Relaxed structures from a DFT study of interstitial Ni in BN (P63/mmc)

They can include metastable forms and reference structures, such as a clean host or a free molecule. Learned potentials proposed many of the starting structures, and made any amorphous part.

A periodic cell (B48N48Ni, charge -1, net moment 1 μB), relaxed in r2SCAN+rVV10 with forces of up to 0.21 eV/Å left:
97
Lattice="3.7508 -6.4965 6.5286 -7.5016 0 6.5286 -5.001 -8.662 0" pbc="T T T"
N -6.225 -7.941 1.617
B -4.981 -7.208 1.646
N -4.982 -5.767 1.632
N -3.725 -3.606 1.603
N -2.479 -1.443 1.636
B -3.729 -9.38 1.684
N -3.731 -7.936 1.682
B -2.48 -7.216 1.696
N -2.481 -5.774 1.702
B -3.731 -5.047 1.652
B -1.231 -5.049 1.706
N -1.226 -3.607 1.703
B -2.477 -2.887 1.651
B 0.023 -2.882 1.683
N 0.022 -1.438 1.686
B -1.23 -0.718 1.654
B -6.289 -3.613 4.848
B -3.759 -12.235 4.866
N -5.011 -11.515 4.865
N -2.509 -11.513 4.854
B -7.516 -10.076 4.904
B -5.013 -10.073 4.876
B -2.513 -10.07 4.869
N -8.765 -9.357 4.919
N -6.264 -9.355 4.903
N -3.764 -9.351 4.862
N -1.266 -9.346 4.876
B -3.766 -7.908 4.909
B -1.266 -7.902 4.889
N -2.516 -7.183 4.894
N -0.018 -7.179 4.905
B -2.517 -5.738 4.909
B -0.014 -5.738 4.888
N -3.763 -5.023 4.949
N -1.262 -5.015 4.89
N 1.236 -5.015 4.874
B -3.774 -3.575 4.914
B -1.263 -3.572 4.885
N -5.013 -2.859 4.889
N -2.513 -2.856 4.896
B -5.016 -1.426 4.913
B -8.765 -7.915 4.976
B -6.263 -7.913 4.971
N -7.514 -7.201 5.043
N -5.012 -7.194 4.976
B -5.02 -5.748 5.059
B -7.505 -5.759 5.159
N -6.253 -5.053 5.218
N -8.766 -5.036 5.161
N -7.521 -2.833 5.168
N -2.45 -10.091 7.829
N -3.723 -12.288 7.941
N -4.981 -10.097 7.984
B -3.704 -9.351 8.01
B -1.221 -9.376 7.996
N -3.724 -7.901 7.98
B -3.725 -13.713 8.062
B -4.964 -11.55 8.077
B -2.484 -11.532 8.051
B -6.228 -9.374 8.116
N -1.225 -7.929 8.062
B -4.973 -7.203 8.109
B -2.474 -7.2 8.057
B 0.022 -7.213 8.126
N -2.475 -5.76 8.139
N 0.022 -5.771 8.119
B -1.224 -5.043 8.143
N -6.226 -12.264 8.162
B -7.475 -11.544 8.184
N -9.98 -10.101 8.213
N -7.477 -10.099 8.185
B -8.729 -9.38 8.209
N -8.729 -7.936 8.222
N -6.227 -7.93 8.155
B -7.477 -7.212 8.214
N -7.481 -5.77 8.243
N -4.978 -5.764 8.19
B -6.228 -5.045 8.209
B -3.727 -5.043 8.176
N -6.231 -3.604 8.227
N -3.727 -3.6 8.201
B -4.981 -2.884 8.209
Ni -3.914 -10.212 9.793
N -8.762 -13.68 11.438
B -8.76 -12.237 11.428
B -5.015 -5.738 11.433
B -7.511 -14.408 11.459
N -6.262 -13.683 11.502
N -7.512 -11.513 11.475
B -7.517 -10.066 11.473
N -6.286 -9.338 11.539
B -6.269 -7.901 11.489
N -5.017 -7.176 11.49
N -2.513 -7.183 11.464
B -6.26 -12.24 11.557
B -5.026 -10.068 11.552
B -3.766 -7.904 11.557

A periodic cell (B48N48Ni, charge -2), relaxed in r2SCAN+rVV10:
97
Lattice="3.7508 -6.4965 6.5286 -7.5016 0 6.5286 -5.001 -8.662 0" pbc="T T T"
N -3.771 -3.596 1.582
N -1.27 -3.599 1.616
B -2.523 -2.875 1.585
B -0.022 -2.867 1.639
N -2.521 -1.434 1.573
B -3.767 -9.356 1.687
B -2.534 -7.22 1.695
N -2.52 -5.766 1.679
B -3.787 -5.05 1.681
B -1.278 -5.045 1.658
N -0.02 -1.432 1.667
B -1.272 -0.691 1.673
N -6.281 -7.937 1.77
N -3.755 -7.94 1.769
N -5.018 -5.751 1.773
B -5.016 -7.21 2.253
N -5.014 -7.213 3.87
N -3.747 -5.059 4.739
B -7.484 -10.091 4.819
B -5.008 -10.104 4.779
B -2.535 -10.081 4.849
N -6.244 -9.381 4.754
N -3.772 -9.378 4.756
B -6.144 -7.869 4.769
B -3.876 -7.868 4.765
B -1.288 -7.921 4.844
N -7.504 -7.2 4.768
N -2.515 -7.201 4.751
B -5.008 -5.9 4.763
B -7.513 -5.767 4.79
B -2.503 -5.768 4.768
N -6.268 -5.057 4.761
N -1.244 -5.045 4.845
B -6.251 -3.632 4.847
B -3.753 -3.631 4.814
B -1.253 -3.606 4.846
N -2.501 -2.886 4.837
B -3.756 -12.267 4.91
N -5.002 -11.555 4.856
N -2.511 -11.539 4.91
N -8.75 -9.378 4.862
N -1.267 -9.372 4.875
B -8.732 -7.926 4.852
N -0.013 -7.211 4.906
B -0.005 -5.768 4.901
N 1.251 -5.051 4.942
N -5.003 -2.888 4.861
B -4.994 -1.445 4.895
Ni -5.003 -7.208 6.311
N -10.016 -10.1 8.137
B -1.267 -9.374 8.139
N -1.27 -7.927 8.143
B -0.016 -7.207 8.123
N -0.021 -5.765 8.133
B -3.752 -13.716 8.219
N -6.266 -12.261 8.17
N -3.765 -12.262 8.228
B -7.514 -11.541 8.162
B -5.006 -11.544 8.204
B -2.498 -11.547 8.232
N -7.516 -10.099 8.175
N -5.016 -10.097 8.242
N -2.518 -10.092 8.166
B -8.77 -9.374 8.158
B -6.268 -9.381 8.248
B -3.76 -9.379 8.244
N -8.766 -7.934 8.167
B -7.527 -7.211 8.242
B -2.513 -7.207 8.229
N -7.521 -5.765 8.234
N -2.517 -5.762 8.218
B -6.275 -5.037 8.248
B -3.766 -5.039 8.241
B -1.263 -5.044 8.163
N -6.27 -3.598 8.182
N -3.766 -3.599 8.171
B -5.019 -2.874 8.162
N -6.277 -7.938 8.346
N -3.758 -7.934 8.343
N -5.019 -5.753 8.349
B -5.019 -7.209 8.361
N -6.253 -13.706 11.439
B -6.263 -12.262 11.437
N -5.021 -11.536 11.4
B -7.524 -10.092 11.445
B -5.012 -10.099 11.437
N -3.756 -9.384 11.441
B -7.5 -14.431 11.479
N -8.754 -13.708 11.484
B -8.765 -12.262 11.475
N -7.516 -11.539 11.456
N -6.265 -9.375 11.456
B -6.266 -7.931 11.468
B -3.752 -7.941 11.476
N -5.006 -7.216 11.491
N -2.502 -7.216 11.467
B -5.001 -5.77 11.498

A periodic cell (B48N48Ni, charge -1, net moment 1 μB), relaxed in r2SCAN+rVV10 with forces of up to 0.23 eV/Å left:
97
Lattice="3.7508 -6.4965 6.5286 -7.5016 0 6.5286 -5.001 -8.662 0" pbc="T T T"
B -3.768 -9.373 1.587
N -6.273 -7.93 1.552
N -3.767 -7.931 1.551
B -5.019 -7.209 1.569
B -2.518 -7.211 1.605
N -5.017 -5.764 1.557
N -2.515 -5.766 1.603
B -3.766 -5.044 1.585
N -3.766 -3.6 1.603
N -1.266 -3.6 1.629
B -2.516 -2.879 1.605
B -0.017 -2.875 1.64
N -2.518 -1.435 1.594
N -0.019 -1.433 1.587
B -1.269 -0.71 1.574
B -1.262 -5.047 1.658
N -5.007 -7.213 4.339
N -6.258 -9.391 4.728
N -3.755 -9.392 4.729
B -6.247 -7.928 4.716
B -3.767 -7.929 4.714
N -7.521 -7.207 4.744
N -2.494 -7.207 4.747
B -7.503 -10.101 4.817
B -5.007 -10.106 4.76
B -2.512 -10.1 4.837
B -8.756 -7.931 4.842
B -7.514 -5.766 4.785
B -5.009 -5.787 4.752
B -2.503 -5.766 4.782
N -6.27 -5.04 4.768
N -3.747 -5.041 4.755
B -3.755 -3.61 4.832
N -2.505 -2.883 4.849
B -3.757 -12.266 4.905
N -5.006 -11.548 4.853
N -2.506 -11.545 4.903
N -8.757 -9.378 4.86
N -1.258 -9.376 4.876
B -1.259 -7.929 4.852
N -0.005 -7.21 4.93
B -0.006 -5.768 4.921
N -1.252 -5.045 4.868
B -6.261 -3.609 4.863
B -1.256 -3.604 4.859
N -5.007 -2.883 4.877
B -5.004 -1.441 4.903
N 1.245 -5.046 4.952
Ni -4.999 -7.239 6.262
B -3.771 -13.704 8.12
N -3.769 -12.26 8.142
B -2.515 -11.54 8.14
N -6.269 -12.261 8.209
B -7.52 -11.538 8.234
B -5.019 -11.535 8.201
N -10.02 -10.095 8.153
N -7.523 -10.098 8.245
N -2.513 -10.099 8.204
B -8.77 -9.374 8.199
B -1.265 -9.375 8.184
N -8.774 -7.932 8.202
N -1.262 -7.932 8.222
B -0.017 -7.209 8.161
N -0.02 -5.765 8.153
B -1.273 -5.045 8.214
N -6.271 -3.593 8.243
B -5.019 -2.875 8.222
N -5.018 -10.097 8.279
B -6.275 -9.373 8.329
B -3.76 -9.374 8.312
B -7.523 -7.215 8.316
B -5.021 -7.201 8.269
B -2.514 -7.214 8.324
N -7.518 -5.765 8.281
N -2.519 -5.764 8.301
B -6.264 -5.035 8.344
N -3.769 -3.593 8.267
N -6.291 -7.943 8.426
N -3.747 -7.943 8.417
B -3.773 -5.035 8.36
N -5.018 -5.735 8.467
N -6.259 -13.707 11.438
B -6.26 -12.264 11.437
N -5.014 -11.54 11.406
B -7.507 -14.432 11.476
N -8.756 -13.709 11.49
B -8.76 -12.266 11.467
N -7.511 -11.541 11.46
B -7.513 -10.096 11.452
B -5.011 -10.099 11.452
N -6.26 -9.376 11.478
N -3.76 -9.378 11.458
B -6.258 -7.932 11.476
B -3.757 -7.935 11.476
N -5.007 -7.212 11.501
N -2.505 -7.213 11.476
B -5.007 -5.769 11.485

A periodic cell (B100N100Ni, charge +2, net moment 2 μB), relaxed in r2SCAN+rVV10:
201
Lattice="12.5026 0 0 6.2513 10.8276 0 0 0 13.0573" pbc="T T T"
Ni 0 0 -0.001
N 3.752 0.722 1.637
N 6.253 0.722 1.63
N 8.753 0.722 1.638
B 5.008 1.448 1.631
B 7.497 1.447 1.631
B 2.525 1.457 1.643
B 9.98 1.457 1.643
N 2.502 2.887 1.637
N 5.003 2.887 1.618
N 7.503 2.887 1.618
N 10.003 2.887 1.637
B 3.759 3.612 1.631
B 6.253 3.609 1.62
B 8.746 3.612 1.631
N 3.753 5.052 1.63
N 6.253 5.052 1.618
N 8.752 5.052 1.629
B 5.003 5.767 1.631
B 7.502 5.767 1.63
B 10.002 5.773 1.644
B 15.006 5.773 1.644
N 5.003 7.218 1.638
N 7.503 7.218 1.636
N 10.004 7.217 1.65
N 12.504 7.218 1.649
B 6.253 7.912 1.642
N 11.255 9.384 1.65
B 12.504 10.107 1.644
N 1.243 0.717 1.666
N 11.262 0.716 1.665
N 12.504 2.898 1.735
B 11.247 3.62 1.682
B 13.761 3.62 1.682
N 11.253 5.053 1.65
N 13.755 5.053 1.651
B 12.504 5.777 1.657
N 15.004 7.217 1.651
B 8.759 7.928 1.681
B 11.255 7.939 1.657
B 13.752 7.939 1.657
B 16.248 7.928 1.682
N 6.253 9.394 1.664
N 8.763 9.378 1.734
N 13.753 9.384 1.651
N 16.245 9.378 1.735
B 10.016 10.106 1.681
B 14.992 10.105 1.682
B 12.504 1.483 1.782
B 7.537 10.085 1.781
B 17.47 10.085 1.782
B 1.252 0.723 4.908
B 3.753 0.722 4.906
B 6.252 0.721 4.903
B 8.75 0.722 4.906
B 11.251 0.723 4.908
N 2.501 1.443 4.898
N 5.001 1.443 4.898
N 7.502 1.443 4.897
N 10.003 1.443 4.898
N 12.503 1.444 4.892
B 2.502 2.889 4.907
B 5.002 2.888 4.9
B 7.502 2.888 4.9
B 10.002 2.889 4.906
B 12.503 2.891 4.909
N 3.751 3.609 4.898
N 6.252 3.609 4.894
N 8.752 3.609 4.897
N 11.253 3.609 4.904
N 13.753 3.609 4.904
B 3.751 5.053 4.903
B 6.252 5.052 4.9
B 8.752 5.053 4.903
B 11.253 5.054 4.908
B 13.753 5.054 4.908
N 5.001 5.775 4.897
N 7.502 5.775 4.897
N 10.002 5.775 4.902
N 12.503 5.775 4.904
N 15.003 5.775 4.902
B 5 7.217 4.906
B 7.503 7.217 4.906
B 10.004 7.218 4.908
B 12.503 7.218 4.907
B 15.002 7.218 4.908
N 6.252 7.94 4.897
N 8.752 7.94 4.903
N 11.253 7.94 4.904
N 13.753 7.94 4.904
N 16.253 7.94 4.904
B 6.252 9.382 4.908
B 8.755 9.382 4.908
B 11.254 9.383 4.908
B 13.752 9.383 4.908
B 16.25 9.382 4.908
N 7.502 10.106 4.892
N 10.002 10.105 4.904
N 12.503 10.105 4.902
N 15.003 10.105 4.904
N 17.504 10.106 4.891
B 2.504 1.446 8.148
B 5.002 1.445 8.148
B 7.5 1.445 8.148
B 9.999 1.446 8.148
B 12.502 1.446 8.148
B 3.752 3.61 8.148
B 6.251 3.609 8.149
B 8.75 3.61 8.148
B 5.001 5.773 8.148
B 7.501 5.773 8.148
B 6.251 7.936 8.148
B 16.252 7.938 8.15
B 7.503 10.105 8.148
B 15.001 10.106 8.15
B 17.502 10.105 8.148
N 1.25 0.722 8.165
N 3.751 0.722 8.153
N 6.251 0.722 8.154
N 8.752 0.722 8.152
N 11.252 0.722 8.165
N 2.501 2.888 8.153
N 5.001 2.888 8.152
N 7.501 2.888 8.152
N 10.002 2.888 8.153
N 12.503 2.887 8.159
B 11.251 3.611 8.15
B 13.754 3.611 8.15
N 3.751 5.053 8.154
N 6.251 5.053 8.152
N 8.752 5.053 8.154
N 11.252 5.053 8.159
N 13.753 5.053 8.159
B 10.002 5.774 8.153
B 12.503 5.775 8.156
B 15.003 5.774 8.153
N 5.001 7.218 8.152
N 7.502 7.218 8.152
N 10.002 7.218 8.159
N 12.503 7.218 8.163
N 15.003 7.218 8.158
B 8.752 7.938 8.15
B 11.253 7.94 8.156
B 13.752 7.94 8.156
N 6.251 9.384 8.164
N 8.752 9.384 8.158
N 11.252 9.384 8.159
N 13.753 9.384 8.158
N 16.254 9.384 8.158
B 10.004 10.106 8.15
B 12.502 10.106 8.153
B 1.284 0.742 11.274
B 11.217 0.742 11.275
N 2.51 1.449 11.321
N 9.992 1.449 11.322
N 6.251 7.929 11.322
B 6.251 9.344 11.274
B 3.763 0.722 11.374
B 6.251 0.72 11.412
B 8.739 0.722 11.375
N 5.002 1.444 11.406
N 7.5 1.443 11.406
N 12.502 1.434 11.392
B 2.506 2.899 11.374
B 5.003 2.889 11.399
B 7.499 2.889 11.399
B 9.995 2.899 11.375
B 12.502 2.915 11.414
N 3.75 3.611 11.406
N 6.251 3.609 11.407
N 8.751 3.611 11.406
N 11.252 3.61 11.419
N 13.752 3.61 11.418
B 3.749 5.054 11.412
B 6.251 5.051 11.399
B 8.753 5.054 11.412
B 11.253 5.061 11.425
B 13.752 5.061 11.425
N 4.999 5.774 11.406
N 7.502 5.774 11.406
N 10.002 5.775 11.426
N 12.502 5.775 11.438
N 15.002 5.775 11.426
B 4.994 7.208 11.374
B 7.508 7.208 11.375
B 10.008 7.216 11.425
B 12.502 7.219 11.436
B 14.996 7.216 11.425
N 8.752 7.941 11.419
N 11.252 7.94 11.438
N 13.752 7.94 11.438
N 16.252 7.941 11.419
B 8.775 9.371 11.414
B 11.258 9.38 11.425
B 13.746 9.38 11.425
B 16.229 9.371 11.413
N 7.492 10.111 11.391
N 10.001 10.106 11.418
N 12.502 10.105 11.426
N 15.003 10.105 11.419
N 17.512 10.111 11.39

A periodic cell (B100N100Ni), relaxed in r2SCAN+rVV10:
201
Lattice="12.5026 0 0 6.2513 10.8276 0 0 0 13.0573" pbc="T T T"
Ni 18.033 10.558 0.003
B 5.005 1.445 1.645
N 5.004 2.889 1.642
N 7.504 2.886 1.634
N 10.004 2.884 1.636
B 3.754 3.611 1.646
B 6.253 3.61 1.637
B 8.752 3.609 1.627
B 11.255 3.608 1.635
B 13.757 3.611 1.647
N 6.251 5.054 1.646
N 8.753 5.053 1.627
N 11.253 5.051 1.625
N 13.753 5.052 1.639
B 7.501 5.773 1.643
B 10.003 5.774 1.627
B 12.502 5.774 1.637
N 10 7.218 1.635
N 12.499 7.217 1.649
B 11.25 7.94 1.64
N 11.251 9.384 1.642
N 3.755 0.724 1.66
N 6.254 0.722 1.65
N 8.754 0.717 1.712
B 2.509 1.447 1.694
B 7.504 1.442 1.658
B 9.996 1.444 1.695
B 12.515 1.449 1.726
N 2.504 2.889 1.656
N 12.506 2.888 1.656
N 3.752 5.054 1.656
B 5 5.777 1.672
B 15.002 5.773 1.663
N 4.999 7.221 1.733
N 7.501 7.218 1.666
N 14.996 7.213 1.708
B 6.252 7.933 1.735
B 8.752 7.941 1.657
B 13.747 7.937 1.691
N 8.753 9.385 1.678
N 13.745 9.381 1.703
B 10.005 10.108 1.656
B 12.5 10.106 1.659
N 1.262 0.725 1.767
N 11.258 0.717 1.776
B 16.241 7.93 1.79
N 6.251 9.383 1.808
B 7.51 10.107 1.75
B 14.99 10.098 1.783
N 16.221 9.363 1.911
B 17.47 10.079 1.853
B 1.251 0.722 4.926
B 3.751 0.722 4.916
B 6.251 0.722 4.916
B 8.751 0.721 4.931
B 11.252 0.722 4.938
N 2.501 1.444 4.919
N 5.001 1.444 4.912
N 7.501 1.443 4.917
N 10.002 1.443 4.924
N 12.502 1.443 4.925
B 2.501 2.887 4.915
B 5.001 2.887 4.911
B 7.501 2.887 4.911
B 10.002 2.887 4.914
B 12.502 2.887 4.916
N 3.751 3.609 4.912
N 6.251 3.609 4.909
N 8.752 3.609 4.907
N 11.252 3.609 4.907
N 13.753 3.609 4.91
B 3.751 5.053 4.919
B 6.251 5.053 4.915
B 8.752 5.053 4.906
B 11.252 5.053 4.905
B 13.753 5.053 4.912
N 5.001 5.774 4.923
N 7.501 5.774 4.912
N 10.002 5.774 4.903
N 12.502 5.774 4.907
N 15.003 5.774 4.919
B 5 7.218 4.938
B 7.502 7.218 4.922
B 10.002 7.218 4.908
B 12.503 7.218 4.913
B 15.003 7.218 4.932
N 6.251 7.94 4.935
N 8.751 7.94 4.915
N 11.252 7.94 4.909
N 13.753 7.94 4.925
N 16.253 7.939 4.948
B 6.251 9.383 4.942
B 8.752 9.384 4.922
B 11.252 9.384 4.913
B 13.752 9.384 4.931
B 16.252 9.383 4.945
N 7.502 10.105 4.931
N 10.002 10.106 4.914
N 12.502 10.105 4.918
N 15.002 10.106 4.944
N 17.503 10.105 4.948
N 1.25 0.722 8.128
N 3.751 0.722 8.145
N 8.751 0.722 8.146
N 11.252 0.722 8.129
B 2.5 1.444 8.138
B 10.002 1.444 8.142
B 12.502 1.444 8.134
N 2.5 2.888 8.144
N 10.002 2.888 8.139
N 12.502 2.888 8.131
B 8.752 3.609 8.15
B 11.252 3.61 8.139
B 13.752 3.61 8.142
N 11.252 5.053 8.148
B 8.752 7.941 8.148
N 6.251 9.384 8.138
N 8.752 9.384 8.139
B 7.502 10.106 8.138
B 10.002 10.106 8.146
B 17.504 10.107 8.14
N 6.251 0.722 8.156
B 5.001 1.444 8.154
B 7.501 1.444 8.153
N 5.001 2.888 8.157
N 7.502 2.888 8.154
B 3.75 3.609 8.155
B 6.251 3.609 8.158
N 3.751 5.053 8.16
N 6.251 5.053 8.16
N 8.752 5.053 8.153
N 13.753 5.053 8.152
B 5.001 5.775 8.161
B 7.501 5.775 8.157
B 10.002 5.775 8.153
B 12.502 5.775 8.154
B 15.003 5.775 8.159
N 5.001 7.219 8.157
N 7.502 7.219 8.152
N 10.002 7.219 8.153
N 12.503 7.219 8.158
N 15.003 7.219 8.162
B 6.251 7.941 8.151
B 11.252 7.94 8.156
B 13.753 7.941 8.161
B 16.253 7.941 8.158
N 11.252 9.384 8.154
N 13.753 9.384 8.159
N 16.253 9.384 8.153
B 12.502 10.106 8.157
B 15.003 10.106 8.153
N 12.515 1.458 11.229
N 17.506 10.102 11.244
B 1.26 0.73 11.27
B 11.244 0.745 11.333
N 2.506 1.447 11.346
N 9.983 1.459 11.306
B 9.994 2.893 11.348
B 12.507 2.894 11.319
B 6.266 9.376 11.342
B 8.758 9.385 11.343
N 7.518 10.11 11.257
B 3.752 0.722 11.385
B 6.249 0.722 11.42
B 8.747 0.73 11.363
N 5 1.443 11.419
N 7.495 1.445 11.404
B 2.502 2.89 11.379
B 4.999 2.887 11.421
B 7.497 2.889 11.407
N 3.75 3.61 11.42
N 6.247 3.609 11.424
N 8.745 3.614 11.397
N 11.251 3.61 11.364
N 13.756 3.614 11.375
B 3.75 5.053 11.429
B 6.249 5.052 11.424
B 8.749 5.054 11.412
B 11.251 5.051 11.403
B 13.752 5.054 11.412
N 4.999 5.773 11.43
N 7.499 5.773 11.421
N 10.001 5.774 11.417
N 12.502 5.775 11.418
N 15.002 5.776 11.434
B 5.003 7.216 11.41
B 7.502 7.215 11.399
B 10.001 7.217 11.415
B 12.502 7.218 11.429
B 15.002 7.218 11.435
N 6.254 7.929 11.382
N 8.753 7.94 11.395
N 11.252 7.94 11.423
N 13.752 7.941 11.437
N 16.253 7.939 11.419
B 11.254 9.384 11.418
B 13.754 9.386 11.426
B 16.245 9.379 11.377
N 10.006 10.106 11.389
N 12.503 10.105 11.429
N 15.003 10.109 11.395

A periodic cell (B100N100Ni, charge -2), relaxed in r2SCAN+rVV10:
201
Lattice="12.5026 0 0 6.2513 10.8276 0 0 0 13.0573" pbc="T T T"
N 3.752 0.721 1.588
N 6.25 0.722 1.583
N 8.745 0.722 1.582
N 11.244 0.721 1.588
B 4.997 1.446 1.594
B 7.498 1.444 1.589
B 9.999 1.445 1.594
N 5.002 2.886 1.587
N 7.498 2.887 1.586
N 9.995 2.886 1.59
B 6.245 3.608 1.598
B 8.752 3.608 1.6
N 6.247 5.053 1.609
N 8.749 5.054 1.611
B 4.988 5.77 1.631
B 7.498 5.774 1.617
B 10.008 5.77 1.635
N 4.996 7.22 1.606
N 7.498 7.22 1.616
N 9.999 7.22 1.61
N 12.5 7.224 1.591
N 14.999 7.224 1.588
B 6.245 7.943 1.613
B 8.75 7.943 1.616
B 11.253 7.94 1.599
B 13.749 7.941 1.595
B 16.245 7.94 1.596
N 6.247 9.386 1.605
N 8.749 9.386 1.607
N 11.25 9.386 1.584
N 13.749 9.388 1.583
N 16.248 9.386 1.582
B 7.498 10.118 1.63
B 9.999 10.111 1.597
B 12.499 10.107 1.589
B 14.999 10.107 1.587
B 17.499 10.111 1.595
N 1.247 0.725 1.667
B 2.5 1.464 1.683
B 12.496 1.464 1.684
B 3.732 3.598 1.682
B 11.264 3.598 1.687
N 3.746 5.053 1.667
N 11.25 5.053 1.673
B 12.517 5.769 1.687
B 14.981 5.769 1.684
N 2.511 2.881 1.769
N 12.485 2.88 1.775
N 13.75 5.07 1.773
B 13.751 3.609 2.247
N 13.759 3.606 3.874
N 2.497 1.437 4.739
N 12.522 1.437 4.744
B 2.404 2.944 4.743
B 12.616 2.945 4.747
N 3.755 3.617 4.741
N 11.263 3.618 4.748
B 13.76 4.928 4.745
N 12.502 5.762 4.745
N 15.019 5.762 4.743
B 1.258 0.717 4.758
B 3.736 0.734 4.816
B 11.284 0.734 4.816
N 5.002 1.444 4.847
N 10.016 1.444 4.85
B 4.984 2.896 4.816
B 10.035 2.896 4.821
B 3.76 5.05 4.759
B 11.259 5.05 4.764
N 5.017 5.777 4.835
N 10.001 5.776 4.842
B 12.512 7.187 4.818
B 15.008 7.187 4.814
N 13.76 7.929 4.846
N 7.508 10.092 4.835
B 6.25 0.723 4.869
B 8.768 0.723 4.87
N 7.509 1.442 4.879
B 7.509 2.889 4.869
N 6.256 3.608 4.862
N 8.762 3.607 4.865
B 6.258 5.051 4.86
B 8.76 5.05 4.864
N 7.509 5.773 4.89
B 5.01 7.214 4.858
B 7.51 7.215 4.885
B 10.009 7.213 4.863
N 6.261 7.935 4.886
N 8.758 7.936 4.888
N 11.26 7.933 4.864
N 16.261 7.933 4.858
B 6.26 9.38 4.858
B 8.757 9.38 4.86
B 11.255 9.378 4.868
B 13.761 9.37 4.868
B 16.266 9.377 4.866
N 10.006 10.104 4.862
N 12.509 10.101 4.878
N 15.012 10.101 4.876
N 17.514 10.104 4.859
Ni 13.763 3.605 6.288
N 6.25 0.723 8.14
N 8.749 0.723 8.139
B 7.499 1.444 8.133
N 7.499 2.888 8.14
B 7.499 5.775 8.14
N 7.499 7.219 8.142
B 6.249 7.941 8.139
B 8.75 7.941 8.14
N 11.25 9.385 8.14
N 13.75 9.386 8.14
N 16.25 9.385 8.137
B 12.5 10.107 8.133
B 15 10.107 8.131
N 3.75 0.721 8.196
N 11.248 0.721 8.193
B 4.999 1.444 8.171
B 9.999 1.445 8.169
N 5.001 2.887 8.196
N 9.997 2.888 8.195
B 6.249 3.61 8.154
B 8.749 3.61 8.154
N 3.75 5.055 8.249
N 6.249 5.053 8.155
N 8.749 5.053 8.155
B 4.997 5.775 8.175
B 10.001 5.775 8.177
N 4.998 7.22 8.153
N 10 7.22 8.156
N 12.5 7.222 8.195
N 15.001 7.222 8.193
B 11.25 7.942 8.154
B 13.75 7.942 8.169
B 16.251 7.941 8.151
N 6.248 9.385 8.153
N 8.75 9.385 8.155
B 7.499 10.108 8.175
B 10 10.107 8.154
B 17.5 10.107 8.151
N 1.247 0.721 8.25
B 2.501 1.442 8.268
B 12.496 1.442 8.267
B 3.753 3.609 8.267
B 11.246 3.609 8.268
B 13.75 3.61 8.344
N 11.248 5.055 8.251
B 12.5 5.78 8.268
B 15.002 5.78 8.266
N 2.512 2.881 8.377
N 12.487 2.881 8.376
N 13.751 5.069 8.376
B 6.257 0.721 11.424
B 8.76 0.721 11.423
N 5.008 1.443 11.439
N 7.508 1.443 11.415
N 10.009 1.443 11.438
B 7.509 2.887 11.43
N 6.258 3.608 11.434
N 8.759 3.609 11.435
B 6.258 5.052 11.441
B 8.759 5.052 11.442
N 5.008 5.774 11.448
N 7.508 5.774 11.429
B 5.008 7.216 11.44
B 7.509 7.217 11.432
B 10.009 7.217 11.442
N 6.258 7.939 11.427
N 8.758 7.939 11.429
N 11.259 7.939 11.435
N 13.76 7.939 11.438
N 16.261 7.939 11.432
B 6.259 9.383 11.44
B 8.758 9.383 11.441
B 11.259 9.382 11.43
B 13.76 9.382 11.423
B 16.261 9.382 11.428
N 7.509 10.104 11.448
N 10.009 10.104 11.434
N 12.509 10.105 11.415
N 15.01 10.104 11.414
N 17.511 10.104 11.432
B 1.258 0.722 11.481
B 3.756 0.722 11.458
B 11.261 0.722 11.457
N 2.507 1.442 11.484
N 12.51 1.442 11.484
B 2.505 2.888 11.508
B 5.006 2.888 11.458
B 10.011 2.887 11.459
B 12.511 2.887 11.509
N 3.758 3.608 11.484
N 11.259 3.609 11.486
N 13.759 3.608 11.511
B 13.76 5.05 11.509
B 3.757 5.051 11.481
B 11.26 5.052 11.483
N 10.008 5.774 11.451
N 12.509 5.774 11.486
N 15.011 5.774 11.483
B 12.51 7.215 11.459
B 15.01 7.216 11.457
